Relaxed structures: Ga4TeSe3

In Ga4TeSe3, one Ga atom in 16 (site 2 of 4) was replaced by Zn or Sn. All runs used one cell of 32 atoms, in which the atoms and the lattice relaxed.

Zn substituting for Ga (site 2 of 4) in Ga4TeSe3 (P3m1), 1 in 16, relaxed in PBE+D3(BJ) (GPAW):
{"group": "P3m1", "cell": {"a": 7.724, "c": 15.853}, "sites": [["Ga", "1a", 0, 0, 0.0614], ["Ga", "1b", "1/3", "2/3", 0.4281], ["Ga", "1b", "1/3", "2/3", 0.5833], ["Ga", "3d", 0.3335, 0.1668, 0.428], ["Ga", "3d", 0.3337, 0.1669, 0.5831], ["Ga", "3d", 0.5021, 0.0042, 0.0681], ["Ga", "3d", 0.5031, 0.0062, 0.9132], ["Se", "1b", "1/3", "2/3", 0.8466], ["Se", "1c", "2/3", "1/3", 0.3556], ["Se", "1c", "2/3", "1/3", 0.6546], ["Se", "3d", 0.1666, 0.3332, 0.6547], ["Se", "3d", 0.1667, 0.3334, 0.3558], ["Se", "3d", 0.3349, 0.1675, 0.8434], ["Te", "1b", "1/3", "2/3", 0.1537], ["Te", "3d", 0.33, 0.165, 0.1564], ["Zn", "1a", 0, 0, 0.9084]]}

Sn substituting for Ga (site 2 of 4) in Ga4TeSe3 (P3m1), 1 in 16, relaxed in PBE+D3(BJ) (GPAW):
{"group": "P3m1", "cell": {"a": 7.774, "c": 16.113}, "sites": [["Ga", "1a", 0, 0, 0.0817], ["Ga", "1b", "1/3", "2/3", 0.4275], ["Ga", "1b", "1/3", "2/3", 0.5804], ["Ga", "3d", 0.3313, 0.1657, 0.5796], ["Ga", "3d", 0.3317, 0.1658, 0.4273], ["Ga", "3d", 0.5015, 0.0029, 0.9167], ["Ga", "3d", 0.5025, 0.005, 0.0693], ["Se", "1b", "1/3", "2/3", 0.8478], ["Se", "1c", "2/3", "1/3", 0.3583], ["Se", "1c", "2/3", "1/3", 0.6479], ["Se", "3d", 0.1667, 0.3333, 0.6508], ["Se", "3d", 0.167, 0.3339, 0.3562], ["Se", "3d", 0.357, 0.1785, 0.8382], ["Sn", "1a", 0, 0, 0.9128], ["Te", "1b", "1/3", "2/3", 0.1505], ["Te", "3d", 0.3417, 0.1709, 0.1595]]}
